Computed properties of Hf3TaS2Te5Se (Pm)

This crystal was derived from Hf3TaS2Se6 (P2/m; itself made from HfSe2 by substitution) by replacing 83.3% of the Se by Te in an ordered pattern.

How was it computed?
We optimised the atoms and lattice with plane-wave r2SCAN+D3(BJ), keeping the symmetry. For comparison we relaxed it with the hybrid HSE06+D3(BJ) and rVV10.

Computing times, on virtual CPUs of a shared AMD EPYC server
Method | k-points | One run
r2SCAN+D3(BJ) | 4×9×4 | 2.8 min on 2 CPUs
rVV10 | 4×9×4 | 1.9 min on 2 CPUs
HSE06+D3(BJ) | 4×9×4 | 2 min on 12 CPUs
One run is the wall time to compute the 12-atom cell from scratch, at fixed geometry with those k-points, plus any analysis of its bands, orbitals and charges, which differs between methods.

The formation energy's elemental references include the S8 molecule. HSE06+D3(BJ): In tests on layered crystals, this functional made a layer's own lattice about 1% too small, and put the layers about 3% too close. HSE06+D3(BJ) tends to make a metal's bands too wide and its moments too large, so a GGA is often nearer to measurement. The density of states is a broadened average over interpolated bands, and can be 20% or more from the value at the Fermi level itself.

Where are the atoms?
Monoclinic, Pm (No. 6), with a = 9.129 Å, b = 3.762 Å, c = 9.543 Å, β = 91.0°
S 1a (0.308, 0, 0.018), 1a (0.689, 0, 0.988)
Te 1b (0.522, 1/2, 0.303), 1a (0.215, 0, 0.458), 1b (0.979, 1/2, 0.200), 1b (0.017, 1/2, 0.793), 1b (0.479, 1/2, 0.705)
Se 1a (0.799, 0, 0.527)
Hf 1a (0.250, 0, 0.760), 1a (0.750, 0, 0.248), 1b (0.500, 1/2, 0.004)
Ta 1b (0.992, 1/2, 0.496)

What does the calculation predict?
Method | Formation energy (eV/atom) | Volume per atom (Å³) | Bulk modulus (GPa) | Density of states within 0.4 eV of E_F (states/eV per atom)
r2SCAN+D3(BJ) | −1.087 | 27.31 | 29 | 0.36
HSE06+D3(BJ) | −1.080 | 24.99 | n/a | 0.29
rVV10 | −0.889 | 27.90 | 31 | 0.41

It has no band gap in r2SCAN+D3(BJ), and the states at the Fermi level are mainly Ta d and Hf d. It has none in HSE06+D3(BJ) either.

What is known of its stability?
At 0 K, rVV10 finds no imaginary vibration at the zone centre. Its r2SCAN+D3(BJ) energy of mixing from Hf3TaS2Se6 and Hf3TaS2Te6 in the P2/m structure is +8 meV/atom.